Computed properties of BaSrCd4P4 (C2/m)

This crystal was derived from BaCd2P2 (P-3m1) by replacing 50% of the Ba by Sr in an ordered pattern.

PBEsol: plane-wave DFT, gave the structure
r2SCANh: hybrid DFT, at the PBEsol geometry
PET-MAD-S 1.6: machine-learned potential, relaxed for itself
r2SCAN: meta-GGA DFT, relaxed for itself

Computing times, on virtual CPUs of a shared Intel Xeon (Granite Rapids) server
Method | k-points | Work | Runs | Total CPU time
PBEsol | 6×6×6 | 3 cells of 10 atoms, relaxed, some with phonons, elastic constants and permittivity | 84 | 3.8 h
r2SCAN | 6×6×6 | 3 cells of 10 atoms, relaxed, with phonons | 59 | 2 h
r2SCANh | 3×3×3 | 3 cells of 10 atoms, fixed geometry | 3 | 27 min
PET-MAD-S 1.6 | n/a | 3 cells of 10 atoms, relaxed, some with phonons and elastic constants | 111 | 1 min
This crystal was computed as one of a series. A total includes any relaxation, mostly from another method's geometry, and further runs for band edges, spin states, other properties or references, whose cells and meshes can differ.

The formation energy's elemental references include orthorhombic P.

The crystal is monoclinic (C2/m). Its primitive cell in POSCAR format:
BaSrCd4P4
1.0
-2.1718 3.7617 0
-6.5071 -3.7569 -0.001
-4.3386 0.0029 7.3338
P Cd Sr Ba
4 4 1 1
Direct
0.6297 0.2928 0.7406
0.1295 0.8001 0.741
0.3703 0.7072 0.2594
0.8705 0.1999 0.259
0.8168 0.4827 0.3663
0.3162 0.9838 0.3677
0.1832 0.5173 0.6337
0.6838 0.0162 0.6323
0 0 0
0.5 0.5 0

Band gap (eV): PBEsol gives 0.76, r2SCANh gives 1.78, r2SCAN gives 1.17
Formation energy (eV/atom): PBEsol gives −0.618, PET-MAD-S 1.6 gives −0.759
Volume per atom (Å³): PBEsol gives 23.94, PET-MAD-S 1.6 gives 24.90, r2SCAN gives 24.91
Bulk modulus (GPa): PBEsol gives 59, PET-MAD-S 1.6 gives 55
Harmonic-mean electron mass (m_e): PBEsol gives 0.093
Harmonic-mean hole mass (m_e): PBEsol gives 0.16
Shear modulus (GPa): PBEsol gives 36, PET-MAD-S 1.6 gives 33

In PBEsol the gap is direct in this ordered cell; the valence edge is mainly P p; the conduction edge is mainly P s and Cd s.

At 0 K, PBEsol finds no imaginary vibration at the zone centre. Its PBEsol energy of mixing from BaCd2P2 and SrCd2P2 in the P-3m1 structure is +5 meV/atom.